CaAu4Al8 (I4/mmm)

CaAu4Al8 was built from CaCu4Al8 (I4/mmm) by replacing Cu by Au.

Method
The geometry is from r2SCAN (VASP, 500 eV cutoff) under symmetry constraints. Values from the machine-learned potential MACE-MPA-0 follow a separate relaxation.

Computing times, on virtual CPUs of a shared Intel Xeon server
Method | k-points | One run
r2SCAN (VASP) | 7×7×7 | not given
r2SCAN (GPAW) | 7×7×7 | 3.7 min on 8 CPUs
HLE17 (VASP) | 7×7×7 | not given
MACE-MPA-0 | n/a | under 1 s on 1 CPU
One run is the wall time to compute the 13-atom cell from scratch, at fixed geometry with those k-points, plus any analysis of its bands, orbitals and charges, which differs between methods.

A machine-learned potential finds that this structure, once disturbed, distorts and gains at least 10 meV per atom. The density of states is a broadened average over interpolated bands, and can be 20% or more from the value at the Fermi level itself.

Structure
The crystal is tetragonal (I4/mmm). Its primitive cell in extended XYZ format, in Å:
13
Lattice="-4.4836 4.4836 2.8095 4.4836 -4.4836 2.8095 4.4836 4.4836 -2.8095" pbc="T T T"
Al 3.162 0 0
Al 5.805 0 0
Al 0 3.162 0
Al 0 5.805 0
Al 2.542 4.484 0
Al 1.942 0 2.809
Al 4.484 2.542 0
Al 0 1.942 2.809
Ca 0 0 0
Au 2.242 2.242 1.405
Au -2.242 2.242 1.405
Au 2.242 2.242 -1.405
Au 2.242 -2.242 1.405

Stability
At 0 K, MACE-MPA-0 finds it unstable, with imaginary vibration at the zone centre (down to 56i cm⁻¹).

Properties
Property | r2SCAN | MACE-MPA-0
Formation energy (eV/atom) | −0.334 | −0.315
Volume per atom (Å³) | 17.38 | 17.82
Bulk modulus (GPa) | n/a | 99
Density of states within 0.4 eV of E_F (states/eV per atom) | 0.27 | n/a

It has no band gap in r2SCAN.